Computed properties of LaYBi2 (R-3m)

The starting structure is a calculated one from the Alexandria database (agm003615771).

Structure relaxed by r2SCAN in our DFT code. Relaxed separately: PBEsol (our DFT code), r2SCAN+SOC (our DFT code) and the machine-learned potential PET-OMat-S.

Computing times, on virtual CPUs of a shared AMD EPYC server
Method | k-points | One run
r2SCAN (our DFT code) | 10×10×10 | 65 s on 1 CPU
r2SCAN (VASP) | 10×10×10 | not given
PBEsol (our DFT code) | 10×10×10 | 46 s on 1 CPU
TM (VASP) | 10×10×10 | not given
r2SCAN+SOC (our DFT code) | 10×10×10 | 52 s on 2 CPUs
HSE06 (our DFT code) | 10×10×10 | 2 min on 12 CPUs
PET-OMat-S | n/a | under 1 s on 1 CPU
One run is the wall time to compute the 4-atom cell from scratch, at fixed geometry with those k-points, plus any analysis of its bands, orbitals and charges, which differs between methods.

The Fermi velocity is from interpolated bands, which at times puts it 10 to 20% too low. The density of states is a broadened average over interpolated bands, and can be 20% or more from the value at the Fermi level itself.

The crystal is trigonal (R-3m). Its primitive cell in extended XYZ format, in Å:
4
Lattice="2.2981 -3.9804 0 4.5962 0 0 0 -2.6536 7.4819" pbc="T T T"
Y 2.298 -1.327 3.741
La 0 0 0
Bi 2.298 -3.98 5.517
Bi 4.596 -2.654 1.965

Property | r2SCAN | PBEsol | r2SCAN+SOC | PET-OMat-S
Formation energy (eV/atom) | −1.225 | −1.011 | −1.208 | −0.958
Volume per atom (Å³) | 34.22 | 32.74 | 34.00 | 34.37
Bulk modulus (GPa) | n/a | 56 | n/a | 49
Density of states at E_F (states/eV per atom) | 0.11 | 0.16 | 0.15 | n/a
Shear modulus (GPa) | n/a | 30 | n/a | 24
Debye temperature from elasticity (K) | n/a | 198 | n/a | 178
Highest phonon at Γ (cm⁻¹) | n/a | 157 | n/a | 149
Mean Fermi velocity (10⁵ m/s) | n/a | 6.0 | 6.1 | n/a

It has no band gap in r2SCAN, and the states at the Fermi level are mainly Bi p, La d and Y d. It has none in HSE06 either.

At 0 K, PBEsol finds no imaginary vibration at the zone centre.